Computed properties of PdPtBr6 (R-3)

This crystal was modelled from PdPtF6 (R-3) by replacing F by Br.

We optimised the atoms and lattice with plane-wave r2SCAN, keeping the symmetry. For comparison we relaxed it with the hybrid HSE06, PBEsol and r2SCAN+rVV10+SOC.

Computing times, on virtual CPUs of a shared AMD EPYC server
Method | k-points | One run
r2SCAN | 7×7×7 | 76 s on 1 CPU
PBEsol | 7×7×7 | 60 s on 1 CPU
r2SCAN+rVV10+SOC | 7×7×7 | 73 s on 2 CPUs
HSE06 | 6×6×6 | 41 s on 6 CPUs
PBEsol+DMFT (w2dynamics) | 6×6×6 | not given
One run is the wall time to compute the 8-atom cell from scratch, at fixed geometry with those k-points, plus any analysis of its bands, orbitals and charges, which differs between methods. DMFT's k-points and times are for primitive cells, which can have fewer atoms, and one run covers its bands and all the iterations of its loop.

The formation energy's elemental references include the Br2 molecule. HSE06 tends to make a metal's bands too wide and its moments too large, so a GGA is often nearer to measurement. The density of states is a broadened average over interpolated bands, and can be 20% or more from the value at the Fermi level itself.

Trigonal, R-3 (No. 148, hexagonal axes), with a = 6.341 Å, c = 17.682 Å
Br 18f (0.0085, 0.3396, 0.0845)
Pd 3a (0, 0, 0)
Pt 3b (0, 0, 1/2)

At 0 K, r2SCAN finds no imaginary vibration at the zone centre, though HSE06 finds a vibration that is very soft or unstable.

Property | Method and value
Formation energy (eV/atom) | r2SCAN gives −0.414, HSE06 gives −0.274, PBEsol gives −0.379, r2SCAN+rVV10+SOC gives −0.502
Volume per atom (Å³) | r2SCAN gives 25.65, HSE06 gives 25.89, PBEsol gives 24.25, r2SCAN+rVV10+SOC gives 24.87
Bulk modulus (GPa) | PBEsol gives 39
Density of states at E_F (states/eV per atom) | r2SCAN gives 0.78, HSE06 gives 0.62, PBEsol gives 0.72, r2SCAN+rVV10+SOC gives 0.75
Shear modulus (GPa) | PBEsol gives 11
Debye temperature from elasticity (K) | PBEsol gives 148
Highest phonon at Γ (cm⁻¹) | r2SCAN gives 201, PBEsol gives 208

It has no band gap in r2SCAN, and the states at the Fermi level are mainly Br p and Pd d. It has none in HSE06 either. Dynamical mean-field theory (PBEsol+DMFT in w2dynamics; U = 5.2 eV and J = 0.7 eV on Pd d; a static U of 3 eV on Br p) describes the paramagnet at 600 K. Such results depend on U and J, and some true Mott insulators stay metals. The paramagnet is a metal whose quasiparticles are damped, so its mass enhancement is rough. It has a mass enhancement of 1.3 and no large unscreened d moment.